Relaxed structures: GdRh3C

Superlattices of GdRh3C and GdIr3C were built with (111) interfaces. Each has n planes of Rh and then n of Ir, and n was varied. Each stands free: its atoms and lattice relaxed, so the two kinds of layer share one in-plane lattice. The two pure crystals are given unstrained, in the same structure.

GdRh3C (Pm-3m), spin-polarized, relaxed in PBEsol (VASP):
{"group": "Pm-3m", "cell": {"a": 4.135}, "sites": [["C", "1b", 0.5, 0.5, 0.5], ["Gd", "1a", 0, 0, 0], ["Rh", "3c", 0, 0.5, 0.5]]}

Gd2Ir3Rh3C2 (R-3m), 2 + 2 superlattice, spin-polarized, relaxed in PBEsol (VASP):
{"group": "R-3m", "cell": {"a": 5.879, "c": 28.814}, "sites": [["C", "3a", 0, 0, 0], ["C", "3b", 0, 0, 0.5], ["C", "6c", 0, 0, 0.2519], ["Gd", "6c", 0, 0, 0.1236], ["Gd", "6c", 0, 0, 0.3748], ["Ir", "18h", 0.0065, 0.5033, 0.8744], ["Rh", "18h", 0.0027, 0.5013, 0.6254]]}
